Relaxed structures: Li2Ti3NbO8

In Li2Ti3NbO8, every Ti atom was replaced by V, Cr or Fe. Each began in the structure of Li2Ti3NbO8, and the atoms and the lattice relaxed within its symmetry.

Li2Ti3NbO8 (R-3m), relaxed in PBE (VASP):
{"group": "R-3m", "cell": {"a": 6.028, "c": 14.784}, "sites": [["Li", "6c", 0, 0, 0.1246], ["Nb", "3b", 0, 0, 0.5], ["O", "6c", 0, 0, 0.2637], ["O", "18h", 0.0281, 0.5141, 0.2555], ["Ti", "9e", 0, 0.5, 0]]}

Li2V3NbO8 (R-3m), spin-polarized, relaxed in PBE (VASP):
{"group": "R-3m", "cell": {"a": 5.905, "c": 14.831}, "sites": [["Li", "6c", 0, 0, 0.1275], ["Nb", "3b", 0, 0, 0.5], ["O", "6c", 0, 0, 0.2632], ["O", "18h", 0.0248, 0.5124, 0.2519], ["V", "9e", 0, 0.5, 0]]}

Li2Cr3NbO8 (R-3m), held on the lattice of Li2Ti3NbO8, spin-polarized, relaxed in PBE (VASP):
{"group": "R-3m", "cell": {"a": 6.028, "c": 14.784}, "sites": [["Cr", "9e", 0, 0.5, 0], ["Li", "6c", 0, 0, 0.1278], ["Nb", "3b", 0, 0, 0.5], ["O", "6c", 0, 0, 0.2666], ["O", "18h", 0.034, 0.517, 0.2527]]}
